Relaxed structures: Mg2Pd6B

In Mg2Pd6B, every Mg atom was replaced by Ca, Zn, Cd or In. Each began in the structure of Mg2Pd6B, and the atoms and the lattice relaxed within its symmetry.

Mg2Pd6B (Fm-3m), relaxed in PBEsol (VASP):
{"group": "Fm-3m", "cell": {"a": 8.009}, "sites": [["B", "4a", 0, 0, 0], ["Mg", "8c", 0.25, 0.25, 0.25], ["Pd", "24e", 0, 0, 0.2569]]}

Ca2Pd6B (Fm-3m), relaxed in mBEEF (VASP):
{"group": "Fm-3m", "cell": {"a": 8.32}, "sites": [["B", "4a", 0, 0, 0], ["Ca", "8c", 0.25, 0.25, 0.25], ["Pd", "24e", 0, 0, 0.2542]]}

Zn2Pd6B (Fm-3m), relaxed in PBEsol (VASP):
{"group": "Fm-3m", "cell": {"a": 7.915}, "sites": [["B", "4a", 0, 0, 0], ["Pd", "24e", 0, 0, 0.2567], ["Zn", "8c", 0.25, 0.25, 0.25]]}

Zn2Pd6B (Fm-3m), relaxed in mBEEF (VASP):
{"group": "Fm-3m", "cell": {"a": 7.941}, "sites": [["B", "4a", 0, 0, 0], ["Pd", "24e", 0, 0, 0.2557], ["Zn", "8c", 0.25, 0.25, 0.25]]}

Cd2Pd6B (Fm-3m), relaxed in mBEEF (VASP):
{"group": "Fm-3m", "cell": {"a": 8.131}, "sites": [["B", "4a", 0, 0, 0], ["Cd", "8c", 0.25, 0.25, 0.25], ["Pd", "24e", 0, 0, 0.2544]]}

In2Pd6B (Fm-3m), relaxed in r2SCAN (GPAW):
{"group": "Fm-3m", "cell": {"a": 8.181}, "sites": [["B", "4a", 0, 0, 0], ["In", "8c", 0.25, 0.25, 0.25], ["Pd", "24e", 0, 0, 0.2544]]}

In2Pd6B (Fm-3m), relaxed in mBEEF (VASP):
{"group": "Fm-3m", "cell": {"a": 8.134}, "sites": [["B", "4a", 0, 0, 0], ["In", "8c", 0.25, 0.25, 0.25], ["Pd", "24e", 0, 0, 0.2538]]}

Zn2Pd6B (Fm-3m), held on the lattice of Mg2Pd6B, relaxed in PBEsol (VASP):
{"group": "Fm-3m", "cell": {"a": 8.009}, "sites": [["B", "4a", 0, 0, 0], ["Pd", "24e", 0, 0, 0.2562], ["Zn", "8c", 0.25, 0.25, 0.25]]}

Zn2Pd6B (Fm-3m), held on the lattice of Mg2Pd6B, relaxed in mBEEF (VASP):
{"group": "Fm-3m", "cell": {"a": 8.008}, "sites": [["B", "4a", 0, 0, 0], ["Pd", "24e", 0, 0, 0.2552], ["Zn", "8c", 0.25, 0.25, 0.25]]}
